Relaxed structures: ZrTi3Te8

A uniaxial stress strained ZrTi3Te8 along [1-100]. Positive strain is tensile. The atoms and the rest of the lattice relaxed, so that the only stress is the imposed one.

ZrTi3Te8 (R-3m), relaxed in LDA (Quantum ESPRESSO):
{"group": "R-3m", "cell": {"a": 7.399, "c": 20.158}, "sites": [["Te", "6c", 0, 0, 0.2487], ["Te", "18h", 0.011, 0.5055, 0.2459], ["Ti", "9e", 0, 0.5, 0], ["Zr", "3a", 0, 0, 0]]}

ZrTi3Te8 (R-3m), -0.5% uniaxial strain along [1-100], relaxed in r2SCAN+D3(BJ) (our DFT code):
{"group": "C2/m", "cell": {"a": 13.148, "b": 7.638, "c": 8.183, "beta": 122.41}, "sites": [["Te", "4i", 0.2435, 0.5, 0.7472], ["Te", "4i", 0.2486, 0.5, 0.245], ["Te", "8j", 0.0014, 0.258, 0.7473], ["Ti", "2b", 0, 0.5, 0], ["Ti", "4e", 0.25, 0.25, 0], ["Zr", "2a", 0, 0, 0]]}

ZrTi3Te8 (R-3m), -0.5% uniaxial strain along [1-100], relaxed in rVV10 (our DFT code):
{"group": "C2/m", "cell": {"a": 13.282, "b": 7.715, "c": 8.237, "beta": 122.56}, "sites": [["Te", "4i", 0.2425, 0.5, 0.7436], ["Te", "4i", 0.2498, 0.5, 0.2483], ["Te", "8j", 0.0001, 0.2577, 0.7437], ["Ti", "2b", 0, 0.5, 0], ["Ti", "4e", 0.25, 0.25, 0], ["Zr", "2a", 0, 0, 0]]}

ZrTi3Te8 (R-3m), -1% uniaxial strain along [1-100], relaxed in r2SCAN+D3(BJ) (our DFT code):
{"group": "C2/m", "cell": {"a": 13.082, "b": 7.647, "c": 8.18, "beta": 122.26}, "sites": [["Te", "4i", 0.2431, 0.5, 0.747], ["Te", "4i", 0.249, 0.5, 0.2451], ["Te", "8j", 0.001, 0.258, 0.7471], ["Ti", "2b", 0, 0.5, 0], ["Ti", "4e", 0.25, 0.25, 0], ["Zr", "2a", 0, 0, 0]]}

ZrTi3Te8 (R-3m), -1% uniaxial strain along [1-100], relaxed in rVV10 (our DFT code):
{"group": "C2/m", "cell": {"a": 13.216, "b": 7.723, "c": 8.237, "beta": 122.41}, "sites": [["Te", "4i", 0.2421, 0.5, 0.7435], ["Te", "4i", 0.2498, 0, 0.7516], ["Te", "8j", 0.0003, 0.2577, 0.2564], ["Ti", "2b", 0, 0.5, 0], ["Ti", "4e", 0.25, 0.25, 0], ["Zr", "2a", 0, 0, 0]]}

ZrTi3Te8 (R-3m), -1.5% uniaxial strain along [1-100], relaxed in r2SCAN+D3(BJ) (our DFT code):
{"group": "C2/m", "cell": {"a": 13.016, "b": 7.656, "c": 8.177, "beta": 122.13}, "sites": [["Te", "4i", 0.2427, 0.5, 0.7467], ["Te", "4i", 0.2494, 0.5, 0.2453], ["Te", "8j", 0.0006, 0.258, 0.7469], ["Ti", "2b", 0, 0.5, 0], ["Ti", "4e", 0.25, 0.25, 0], ["Zr", "2a", 0, 0, 0]]}

ZrTi3Te8 (R-3m), -1.5% uniaxial strain along [1-100], relaxed in rVV10 (our DFT code):
{"group": "C2/m", "cell": {"a": 13.149, "b": 7.732, "c": 8.236, "beta": 122.27}, "sites": [["Te", "4i", 0.2417, 0.5, 0.7433], ["Te", "4i", 0.2494, 0, 0.7515], ["Te", "8j", 0.0007, 0.2577, 0.2565], ["Ti", "2b", 0, 0.5, 0], ["Ti", "4e", 0.25, 0.25, 0], ["Zr", "2a", 0, 0, 0]]}

ZrTi3Te8 (R-3m), -1.5% uniaxial strain along [1-100], relaxed in LDA (Quantum ESPRESSO):
{"group": "C2/m", "cell": {"a": 12.624, "b": 7.424, "c": 7.95, "beta": 121.91}, "sites": [["Te", "4i", 0.2396, 0.5, 0.7371], ["Te", "4i", 0.2478, 0, 0.7458], ["Te", "8j", 0.0024, 0.2583, 0.2627], ["Ti", "2b", 0, 0.5, 0], ["Ti", "4e", 0.25, 0.25, 0], ["Zr", "2a", 0, 0, 0]]}

ZrTi3Te8 (R-3m), -1.5% uniaxial strain along [1-100], other dimensions held, relaxed in r2SCAN+D3(BJ) (our DFT code):
{"group": "C2/m", "cell": {"a": 13.016, "b": 7.629, "c": 8.151, "beta": 122.16}, "sites": [["Te", "4i", 0.2427, 0.5, 0.7456], ["Te", "4i", 0.2494, 0.5, 0.2465], ["Te", "8j", 0.0006, 0.258, 0.7458], ["Ti", "2b", 0, 0.5, 0], ["Ti", "4e", 0.25, 0.25, 0], ["Zr", "2a", 0, 0, 0]]}

ZrTi3Te8 (R-3m), -1.5% uniaxial strain along [1-100], other dimensions held, relaxed in rVV10 (our DFT code):
{"group": "C2/m", "cell": {"a": 13.149, "b": 7.707, "c": 8.2, "beta": 122.31}, "sites": [["Te", "4i", 0.2417, 0.5, 0.742], ["Te", "4i", 0.2494, 0, 0.7502], ["Te", "8j", 0.0008, 0.2577, 0.2578], ["Ti", "2b", 0, 0.5, 0], ["Ti", "4e", 0.25, 0.25, 0], ["Zr", "2a", 0, 0, 0]]}
